Relaxed structures: Cu2MnGaSe4

In Cu2MnGaSe4, one Ga atom in 4 was replaced by Si, Zn or Ge. All runs used one cell of 32 atoms, in which the atoms and the lattice relaxed.

Si substituting for Ga in Cu2MnGaSe4 (I-42m), 1 in 4, spin-polarized, relaxed in PBEsol:
{"group": "I-4m2", "cell": {"a": 7.871, "c": 21.927}, "sites": [["Cu", "16j", 0.2464, 0.2498, 0.8753], ["Ga", "2b", 0, 0, 0.5], ["Ga", "2c", 0, 0.5, 0.25], ["Ga", "2d", 0, 0.5, 0.75], ["Mn", "4e", 0, 0, 0.2532], ["Mn", "4f", 0, 0.5, 0.5005], ["Se", "8i", 0, 0.2382, 0.0628], ["Se", "8i", 0, 0.2481, 0.8135], ["Se", "8i", 0, 0.249, 0.565], ["Se", "8i", 0, 0.2547, 0.317], ["Si", "2a", 0, 0, 0]]}

Zn substituting for Ga in Cu2MnGaSe4 (I-42m), 1 in 4, spin-polarized, relaxed in PBEsol:
{"group": "I-4m2", "cell": {"a": 7.856, "c": 21.954}, "sites": [["Cu", "16j", 0.2483, 0.2511, 0.3755], ["Ga", "2b", 0, 0, 0.5], ["Ga", "2c", 0, 0.5, 0.25], ["Ga", "2d", 0, 0.5, 0.75], ["Mn", "4e", 0, 0, 0.2488], ["Mn", "4f", 0, 0.5, 0.0018], ["Se", "8i", 0, 0.2482, 0.3143], ["Se", "8i", 0, 0.2506, 0.8157], ["Se", "8i", 0, 0.252, 0.0645], ["Se", "8i", 0, 0.252, 0.5642], ["Zn", "2a", 0, 0, 0]]}

Ge substituting for Ga in Cu2MnGaSe4 (I-42m), 1 in 4, spin-polarized, relaxed in PBEsol:
{"group": "I-4m2", "cell": {"a": 7.886, "c": 21.995}, "sites": [["Cu", "16j", 0.2484, 0.2511, 0.8747], ["Ga", "2b", 0, 0, 0.5], ["Ga", "2c", 0, 0.5, 0.25], ["Ga", "2d", 0, 0.5, 0.75], ["Ge", "2a", 0, 0, 0], ["Mn", "4e", 0, 0, 0.2515], ["Mn", "4f", 0, 0.5, 0.5007], ["Se", "8i", 0, 0.2481, 0.0657], ["Se", "8i", 0, 0.249, 0.565], ["Se", "8i", 0, 0.2496, 0.814], ["Se", "8i", 0, 0.2527, 0.3158]]}
